Relaxed structures: NbCoNiSi2

In NbCoNiSi2, a fraction x of the Ni atoms was replaced by Pt. Every composition used one cell of 10 atoms with 2 of these sites, and the atoms and the lattice relaxed.

NbCoPtSi2 (I-4m2), relaxed in PBEsol (VASP):
{"group": "I-4m2", "cell": {"a": 3.679, "c": 10.218}, "sites": [["Co", "2d", 0, 0.5, 0.75], ["Nb", "2a", 0, 0, 0], ["Pt", "2c", 0, 0.5, 0.25], ["Si", "4e", 0, 0, 0.3888]]}
